Relaxed structures: Sc4IrCoNi2

In Sc4IrCoNi2, every Ni atom was replaced by Fe, Pd, Pt or Au. Each began in the structure of Sc4IrCoNi2, and the atoms and the lattice relaxed within its symmetry.

Sc4IrCoNi2 (R-3m), relaxed in PBEsol (Quantum ESPRESSO):
{"group": "R-3m", "cell": {"a": 4.425, "c": 21.66}, "sites": [["Co", "3a", 0, 0, 0], ["Ir", "3b", 0, 0, 0.5], ["Ni", "6c", 0, 0, 0.2496], ["Sc", "6c", 0, 0, 0.1229], ["Sc", "6c", 0, 0, 0.3731]]}

Sc4IrCoPt2 (R-3m), held on the lattice of Sc4IrCoNi2, spin-polarized, relaxed in PBEsol (Quantum ESPRESSO):
{"group": "R-3m", "cell": {"a": 4.425, "c": 21.66}, "sites": [["Co", "3a", 0, 0, 0], ["Ir", "3b", 0, 0, 0.5], ["Pt", "6c", 0, 0, 0.2502], ["Sc", "6c", 0, 0, 0.1232], ["Sc", "6c", 0, 0, 0.3734]]}
